Relaxed structures: AgC4N3

In AgC4N3, every N atom was replaced by P or As. Each began in the structure of AgC4N3, and the atoms and the lattice relaxed within its symmetry.

AgC4P3 (Ima2), relaxed in rev-vdW-DF2 (VASP):
{"group": "Ima2", "cell": {"a": 8.202, "b": 11.479, "c": 6.777}, "sites": [["Ag", "4b", 0.25, 0.1588, 0.6276], ["C", "4b", 0.25, 0.5683, 0.4166], ["C", "4b", 0.25, 0.6139, 0.608], ["C", "8c", 0.1034, 0.6451, 0.6991], ["P", "4b", 0.25, 0.5531, 0.1841], ["P", "8c", 0.0557, 0.1913, 0.3046]]}

AgC4As3 (Ima2), relaxed in rev-vdW-DF2 (VASP):
{"group": "Ima2", "cell": {"a": 7.244, "b": 9.646, "c": 8.106}, "sites": [["Ag", "4b", 0.25, 0.7406, 0.4974], ["As", "4b", 0.25, 0.0783, 0.2654], ["As", "8c", 0.0312, 0.7449, 0.248], ["C", "4b", 0.25, 0.0455, 0.6522], ["C", "4b", 0.25, 0.0538, 0.4872], ["C", "8c", 0.0608, 0.0546, 0.7228]]}
